Relaxed structures: WO3

Biaxial strain was applied to WO3 in the (010) plane. Positive strain is tensile. The atoms and the rest of the lattice relaxed, so that the only stress is the imposed one.

WO3 (P21/c), relaxed in PBEsol:
{"group": "P2_1/c", "cell": {"a": 7.638, "b": 7.504, "c": 10.781, "beta": 134.88}, "sites": [["O", "4e", 0.0226, 0.247, 0.2424], ["O", "4e", 0.2432, 0.5295, 0.7481], ["O", "4e", 0.2505, 0.0082, 0.4951], ["O", "4e", 0.2529, 0.5292, 0.2479], ["O", "4e", 0.2602, 0.0089, 0.0048], ["O", "4e", 0.4788, 0.2469, 0.7591], ["W", "4e", 0.0465, 0.0118, 0.7708], ["W", "4e", 0.496, 0.0107, 0.2717]]}

WO3 (P21/c), +0.5% biaxial strain in the (010) plane, relaxed in PBEsol:
{"group": "P2_1/c", "cell": {"a": 7.674, "b": 7.494, "c": 10.835, "beta": 134.86}, "sites": [["O", "4e", 0.0172, 0.2477, 0.7752], ["O", "4e", 0.2426, 0.5244, 0.4953], ["O", "4e", 0.2443, 0.007, 0.249], ["O", "4e", 0.2517, 0.5248, 0.0047], ["O", "4e", 0.2535, 0.0071, 0.7488], ["O", "4e", 0.4806, 0.2478, 0.7248], ["W", "4e", 0.0026, 0.0081, 0.2758], ["W", "4e", 0.4517, 0.009, 0.2243]]}

WO3 (P21/c), +1% biaxial strain in the (010) plane, relaxed in PBEsol:
{"group": "P2_1/c", "cell": {"a": 7.712, "b": 7.484, "c": 10.889, "beta": 134.86}, "sites": [["O", "4e", 0.0093, 0.2489, 0.7667], ["O", "4e", 0.2474, 0.5169, 0.4955], ["O", "4e", 0.2484, 0.0083, 0.7528], ["O", "4e", 0.2562, 0.5166, 0.0045], ["O", "4e", 0.2572, 0.0081, 0.2527], ["O", "4e", 0.4916, 0.2483, 0.7329], ["W", "4e", 0.0499, 0.0042, 0.2757], ["W", "4e", 0.4987, 0.0053, 0.224]]}

WO3 (P21/c), +1.5% biaxial strain in the (010) plane, relaxed in PBEsol:
{"group": "P2_1/c", "cell": {"a": 7.75, "b": 7.486, "c": 10.943, "beta": 134.86}, "sites": [["O", "4e", 0.0014, 0.2499, 0.7504], ["O", "4e", 0.2484, 0.5003, 0.4959], ["O", "4e", 0.2488, 0.501, 0.2529], ["O", "4e", 0.2562, 0.5004, 0.0041], ["O", "4e", 0.2566, 0.501, 0.7524], ["O", "4e", 0.4987, 0.25, 0.2497], ["W", "4e", 0.0512, 0.0003, 0.2758], ["W", "4e", 0.4997, 0.5001, 0.7241]]}

WO3 (P21/c), +1.5% biaxial strain in the (010) plane, other dimensions held, relaxed in PBEsol:
{"group": "P2_1/c", "cell": {"a": 7.75, "b": 7.504, "c": 10.943, "beta": 134.86}, "sites": [["O", "4e", 0.001, 0.2498, 0.7528], ["O", "4e", 0.2488, 0.5026, 0.4962], ["O", "4e", 0.2488, 0.0019, 0.7526], ["O", "4e", 0.2561, 0.5028, 0.0038], ["O", "4e", 0.2561, 0.0021, 0.2522], ["O", "4e", 0.4992, 0.2491, 0.7468], ["W", "4e", 0.0503, 0.001, 0.2753], ["W", "4e", 0.4997, 0.0041, 0.2245]]}
